Magnetic moments of La2CrNiO6 (R-3)

The starting structure is that of MgLa2CrO6 (R-3), with Mg replaced by Ni.

VASP relaxed the atoms and the lattice in PBE+U, with PBE PAW potentials (O, Cr_pv, Ni_pv, La), a 520 eV cutoff, Gaussian smearing of 0.05 eV, U = 3.7 eV on Cr d, U = 6.2 eV on Ni d and 5×5×5 k-points along the computed cell's own vectors. r2SCAN was run once at that geometry, with no U, from the same starting spins. Its potential for Cr has the 3p shell in the core. The spins are collinear and spin–orbit coupling is left out, so no moment has an orbital part. An atom's moment is the part within a sphere round it, so the atoms' moments needn't add up to the cell's. In a test, such moments on V to Ni lay typically 0.2 to 0.4 μB from measured ordered moments. In a test, a search of spin orders like the one below ended with antiparallel spins for three in four known antiferromagnets, and with parallel ones for seven in eight ferromagnets.

Computing times, on virtual CPUs of a shared server
Method | k-points | Work | Runs | Total CPU time
PBE+U (VASP) | 5×5×5 | 1 cell of 10 atoms, relaxed | 16 | 15 h
r2SCAN (VASP) | 5×5×5 | 1 cell of 10 atoms, fixed geometry | 1 | 12 min
A total includes any relaxation, mostly from another method's geometry, and further runs for band edges, spin states, other properties or references, whose cells and meshes can differ.

The PBE+U formation energy is against the pure elements, each relaxed by the same method but with no U on Cr or Ni. It includes the fitted corrections of Wang et al. (2021) that the Materials Project uses: −0.687 eV for each O, −1.999 eV for each Cr and −2.541 eV for each Ni. In a test on known compounds, such values lay typically 0.05 eV per atom from measured enthalpies, and over 0.18 in one case of ten. It doesn't show whether the crystal is stable against other compounds.

The crystal is trigonal (R-3). Its 10-atom cell in fractional coordinates:
a, b, c = 5.498, 5.498, 5.498 Å; α, β, γ = 61.19°, 61.19°, 61.19°
O 0.2348 0.6868 0.8304
O 0.8304 0.2348 0.6868
O 0.6868 0.8304 0.2348
O 0.7652 0.3132 0.1696
O 0.3132 0.1696 0.7652
O 0.1696 0.7652 0.3132
Cr 0 0 0
Ni 0.5 0.5 0.5
La 0.2491 0.2491 0.2491
La 0.7509 0.7509 0.7509

Spin moments in μB, in the same order of atoms:
PBE+U: −0.04 −0.04 −0.04 −0.04 −0.04 −0.04 1.94 −1.78 0.01 0.01
r2SCAN: −0.05 −0.05 −0.05 −0.05 −0.05 −0.05 1.90 −1.66 0.02 0.02

Net spin moment of the 10-atom cell: PBE+U gives 0.00 μB, r2SCAN gives 0.00 μB
Formation energy: PBE+U gives −2.855 eV/atom
Volume: PBE+U gives 12.06 Å³ per atom

In PBE+U the state given has antiparallel spins that cancel, and a gap at the computed k-points. Its spins started with sizes of 4 μB on Cr and 1 μB on Ni. The crystal was first relaxed from a start with parallel spins, and two other patterns of signs were then tried at that geometry. The lower lay 119 meV per atom of Cr or Ni below the first state, so it was relaxed in its turn and is the one given. The first had parallel spins, with a net moment of 4.00 μB for this cell. An order that wasn't tried may lie lower. The relaxation kept the symmetry of the atoms and their starting spins. Any distortions of under 0.02 Å were then averaged out.